Relaxed structures: Pb2NbZrO6

Biaxial strain was applied to Pb2NbZrO6 in the (001) plane. Positive strain is tensile. The atoms and the rest of the lattice relaxed, so that the only stress is the imposed one.

Pb2NbZrO6 (P4/mmm), -1% biaxial strain in the (001) plane, relaxed in PBE:
{"group": "P4/mmm", "cell": {"a": 4.095, "c": 8.34}, "sites": [["Nb", "1d", 0.5, 0.5, 0.5], ["O", "2e", 0, 0.5, 0.5], ["O", "2f", 0, 0.5, 0], ["O", "2h", 0.5, 0.5, 0.2563], ["Pb", "2g", 0, 0, 0.2489], ["Zr", "1c", 0.5, 0.5, 0]]}

Pb2NbZrO6 (P4/mmm), +1% biaxial strain in the (001) plane, relaxed in PBE:
{"group": "P4/mmm", "cell": {"a": 4.177, "c": 8.222}, "sites": [["Nb", "1d", 0.5, 0.5, 0.5], ["O", "2e", 0, 0.5, 0.5], ["O", "2f", 0, 0.5, 0], ["O", "2h", 0.5, 0.5, 0.2569], ["Pb", "2g", 0, 0, 0.2503], ["Zr", "1c", 0.5, 0.5, 0]]}

Pb2NbZrO6 (P4/mmm), +2% biaxial strain in the (001) plane, relaxed in PBE:
{"group": "P4/mmm", "cell": {"a": 4.219, "c": 8.167}, "sites": [["Nb", "1d", 0.5, 0.5, 0.5], ["O", "2e", 0, 0.5, 0.5], ["O", "2f", 0, 0.5, 0], ["O", "2h", 0.5, 0.5, 0.2573], ["Pb", "2g", 0, 0, 0.2517], ["Zr", "1c", 0.5, 0.5, 0]]}

Pb2NbZrO6 (P4/mmm), +2% biaxial strain in the (001) plane, other dimensions held, relaxed in PBE:
{"group": "P4/mmm", "cell": {"a": 4.219, "c": 8.28}, "sites": [["Nb", "1d", 0.5, 0.5, 0.5], ["O", "2e", 0, 0.5, 0.5], ["O", "2f", 0, 0.5, 0], ["O", "2h", 0.5, 0.5, 0.2575], ["Pb", "2g", 0, 0, 0.2513], ["Zr", "1c", 0.5, 0.5, 0]]}
